Crystal record: Hf4V4SiGe3 (Amm2)

This crystal was modelled from HfVGe (I4/mmm) by replacing 25% of the Ge by Si in an ordered pattern.

We optimised the atoms and lattice with plane-wave r2SCAN in VASP, keeping the symmetry. We then ran SOGGA (VASP) on the result. For comparison we relaxed it with PBEsol (VASP) and the machine-learned potential MACE-MPA-0.

Computing times, on virtual CPUs of a shared Intel Xeon server
Method | k-points | One run
r2SCAN (VASP) | 6×6×6 | not given
r2SCAN (GPAW) | 6×6×6 | 7.1 min on 8 CPUs
PBEsol (VASP) | 6×6×6 | not given
SOGGA (VASP) | 6×6×6 | not given
MACE-MPA-0 | n/a | under 1 s on 1 CPU
One run is the wall time to compute the 12-atom cell from scratch, at fixed geometry with those k-points, plus any analysis of its bands, orbitals and charges, which differs between methods.

SOGGA is a GGA for solids, which keeps the gradient expansion to second order. The density of states is a broadened average over interpolated bands, and can be 20% or more from the value at the Fermi level itself.

The crystal is orthorhombic (Amm2). Its primitive cell in extended XYZ format, in Å:
12
Lattice="3.6919 3.6919 0 3.691 -3.691 0 -1.8459 -1.8459 -7.1563" pbc="T T T"
V 3.669 -1.845 -0.014
V 3.714 1.846 -0.014
V 5.537 0.023 -0.014
V 1.846 -0.022 -0.014
Si 1.845 -1.845 -1.824
Ge 1.846 1.846 -1.829
Ge 0 0 -5.337
Ge 3.691 0 -5.31
Hf 1.845 -1.845 -4.594
Hf 1.846 1.846 -4.63
Hf 0 0 -2.524
Hf 3.691 0 -2.518

Property | Method and value
Formation energy (eV/atom) | r2SCAN gives −0.707, PBEsol gives −0.693, MACE-MPA-0 gives −0.627
Volume per atom (Å³) | r2SCAN gives 16.25, PBEsol gives 15.95, MACE-MPA-0 gives 16.48
Density of states within 0.4 eV of E_F (states/eV per atom) | r2SCAN gives 0.51, PBEsol gives 0.57, SOGGA gives 0.57

It has no band gap in r2SCAN, and the states at the Fermi level are mainly V d and Hf d.

At 0 K, MACE-MPA-0 finds it unstable, with imaginary vibration at the zone centre (down to 112i cm⁻¹).